Crystal record: Co3Ta2Si4 (P-3m1)

This crystal was built from Co3V2Si4 (P-3m1; itself made from CoSi2 by substitution) by replacing V by Ta.

How was it computed?
VASP relaxed the cell in PBEsol, with PBE PAW potentials (Si, Co, Ta_pv), a 500 eV cutoff, Gaussian smearing of 0.1 eV. A copy was also relaxed with the machine-learned potential MACE-MPA-0.

Computing times, on virtual CPUs of a shared server
Method | k-points | One run
PBEsol (VASP) | 10×10×3 | 1.7 min on 1 CPU
r2SCAN (VASP) | 10×10×3 | 3.9 min on 2 CPUs
MACE-MPA-0 | n/a | under 1 s on 1 CPU
One run is the wall time to compute the 9-atom cell from scratch, at fixed geometry with those k-points, plus any analysis of its bands, orbitals and charges, which differs between methods.

The density of states is a broadened average over interpolated bands, and can be 20% or more from the value at the Fermi level itself. The properties listed below are for a state with no moment on Co.

What does the calculation predict?
Formation energy (eV/atom): PBEsol gives −0.392, MACE-MPA-0 gives −0.294
Volume per atom (Å³): PBEsol gives 14.03, MACE-MPA-0 gives 14.42
Bulk modulus (GPa): MACE-MPA-0 gives 180
Density of states at E_F (states/eV per atom): PBEsol gives 0.45

It has no band gap in PBEsol, and the states at the Fermi level are mainly Co d and Ta d.

What is known of its stability?
At 0 K, MACE-MPA-0 finds no imaginary vibration in a supercell of 36 atoms.

Where are the atoms?
data_Co3Ta2Si4
_symmetry_space_group_name_H-M 'P-3m1'
_symmetry_Int_Tables_number 164
_cell_length_a 3.841
_cell_length_b 3.841
_cell_length_c 9.886
_cell_angle_alpha 90
_cell_angle_beta 90
_cell_angle_gamma 120
loop_
_atom_site_label
_atom_site_fract_x
_atom_site_fract_y
_atom_site_fract_z
Si1 0.3333 0.6667 0.4241
Si2 0 0 0.2675
Ta1 0.6667 0.3333 0.0998
Co1 0.3333 0.6667 0.1901
Co2 0 0 0.5